Relaxed structures: LaYCu2O2Te2

In LaYCu2O2Te2, one Te atom in 8 (site 2 of 2) was replaced by P or Sb. All runs used one cell of 32 atoms, in which the atoms and the lattice relaxed.

LaYCu2O2Te2 (P4mm), relaxed in r2SCAN:
{"group": "P4mm", "cell": {"a": 4.08, "c": 9.395}, "sites": [["Cu", "2c", 0, 0.5, 0.3772], ["La", "1a", 0, 0, 0.9982], ["O", "2c", 0, 0.5, 0.8658], ["Te", "1a", 0, 0, 0.5568], ["Te", "1b", 0.5, 0.5, 0.1984], ["Y", "1b", 0.5, 0.5, 0.7581]]}

LaYCu2O2Te2 (P4mm), relaxed in r2SCAN+rVV10:
{"group": "P4mm", "cell": {"a": 4.065, "c": 9.311}, "sites": [["Cu", "2c", 0, 0.5, 0.3772], ["La", "1b", 0.5, 0.5, 0.9993], ["O", "2c", 0, 0.5, 0.8657], ["Te", "1a", 0, 0, 0.1978], ["Te", "1b", 0.5, 0.5, 0.5578], ["Y", "1a", 0, 0, 0.7568]]}

P substituting for Te (site 2 of 2) in LaYCu2O2Te2 (P4mm), 1 in 8, relaxed in r2SCAN:
{"group": "I4mm", "cell": {"a": 8.131, "c": 18.559}, "sites": [["Cu", "8d", 0, 0.222, 0.5754], ["Cu", "8d", 0, 0.2432, 0.058], ["La", "8c", 0.2453, 0.2453, 0.7466], ["O", "8d", 0, 0.2488, 0.8168], ["O", "8d", 0, 0.252, 0.3129], ["P", "2a", 0, 0, 0.6536], ["Te", "2a", 0, 0, 0.1506], ["Te", "4b", 0, 0.5, 0.1461], ["Te", "8c", 0.2424, 0.2424, 0.4741], ["Y", "2a", 0, 0, 0.3644], ["Y", "2a", 0, 0, 0.8711], ["Y", "4b", 0, 0.5, 0.369]]}

P substituting for Te (site 2 of 2) in LaYCu2O2Te2 (P4mm), 1 in 8, relaxed in PBEsol:
{"group": "I4mm", "cell": {"a": 8.052, "c": 18.215}, "sites": [["Cu", "8d", 0, 0.2238, 0.5758], ["Cu", "8d", 0, 0.2448, 0.058], ["La", "8c", 0.2446, 0.2446, 0.7453], ["O", "8d", 0, 0.2485, 0.8171], ["O", "8d", 0, 0.2523, 0.3122], ["P", "2a", 0, 0, 0.6552], ["Te", "2a", 0, 0, 0.1508], ["Te", "4b", 0, 0.5, 0.1474], ["Te", "8c", 0.2408, 0.2408, 0.4735], ["Y", "2a", 0, 0, 0.3642], ["Y", "2a", 0, 0, 0.8726], ["Y", "4b", 0, 0.5, 0.3696]]}

P substituting for Te (site 2 of 2) in LaYCu2O2Te2 (P4mm), 1 in 8, relaxed in r2SCAN+rVV10:
{"group": "I4mm", "cell": {"a": 8.103, "c": 18.388}, "sites": [["Cu", "8d", 0, 0.2225, 0.5751], ["Cu", "8d", 0, 0.2437, 0.0579], ["La", "8c", 0.245, 0.245, 0.7461], ["O", "8d", 0, 0.2487, 0.8171], ["O", "8d", 0, 0.2521, 0.3129], ["P", "2a", 0, 0, 0.654], ["Te", "2a", 0, 0, 0.1508], ["Te", "4b", 0, 0.5, 0.1464], ["Te", "8c", 0.2422, 0.2422, 0.4735], ["Y", "2a", 0, 0, 0.3649], ["Y", "2a", 0, 0, 0.8722], ["Y", "4b", 0, 0.5, 0.3698]]}

Sb substituting for Te (site 2 of 2) in LaYCu2O2Te2 (P4mm), 1 in 8, relaxed in r2SCAN:
{"group": "I4mm", "cell": {"a": 8.145, "c": 18.891}, "sites": [["Cu", "8d", 0, 0.2381, 0.5636], ["Cu", "8d", 0, 0.2455, 0.061], ["La", "8c", 0.2494, 0.2494, 0.7506], ["O", "8d", 0, 0.2501, 0.3169], ["O", "8d", 0, 0.2511, 0.8171], ["Sb", "2a", 0, 0, 0.6527], ["Te", "2a", 0, 0, 0.1521], ["Te", "4b", 0, 0.5, 0.1472], ["Te", "8c", 0.2499, 0.2499, 0.9723], ["Y", "2a", 0, 0, 0.3698], ["Y", "2a", 0, 0, 0.8693], ["Y", "4b", 0, 0.5, 0.3706]]}

Sb substituting for Te (site 2 of 2) in LaYCu2O2Te2 (P4mm), 1 in 8, relaxed in PBEsol:
{"group": "I4mm", "cell": {"a": 8.064, "c": 18.553}, "sites": [["Cu", "8d", 0, 0.2408, 0.5633], ["Cu", "8d", 0, 0.2468, 0.0615], ["La", "8c", 0.2494, 0.2494, 0.7495], ["O", "8d", 0, 0.2501, 0.3168], ["O", "8d", 0, 0.2512, 0.8168], ["Sb", "2a", 0, 0, 0.6533], ["Te", "2a", 0, 0, 0.1527], ["Te", "4b", 0, 0.5, 0.1487], ["Te", "8c", 0.2495, 0.2495, 0.9715], ["Y", "2a", 0, 0, 0.3708], ["Y", "2a", 0, 0, 0.8699], ["Y", "4b", 0, 0.5, 0.3713]]}

Sb substituting for Te (site 2 of 2) in LaYCu2O2Te2 (P4mm), 1 in 8, relaxed in r2SCAN+rVV10:
{"group": "I4mm", "cell": {"a": 8.116, "c": 18.718}, "sites": [["Cu", "8d", 0, 0.239, 0.5635], ["Cu", "8d", 0, 0.2459, 0.061], ["La", "8c", 0.2494, 0.2494, 0.7501], ["O", "8d", 0, 0.2501, 0.317], ["O", "8d", 0, 0.2511, 0.8171], ["Sb", "2a", 0, 0, 0.6529], ["Te", "2a", 0, 0, 0.1522], ["Te", "4b", 0, 0.5, 0.1477], ["Te", "8c", 0.2498, 0.2498, 0.9717], ["Y", "2a", 0, 0, 0.3706], ["Y", "2a", 0, 0, 0.8699], ["Y", "4b", 0, 0.5, 0.3713]]}
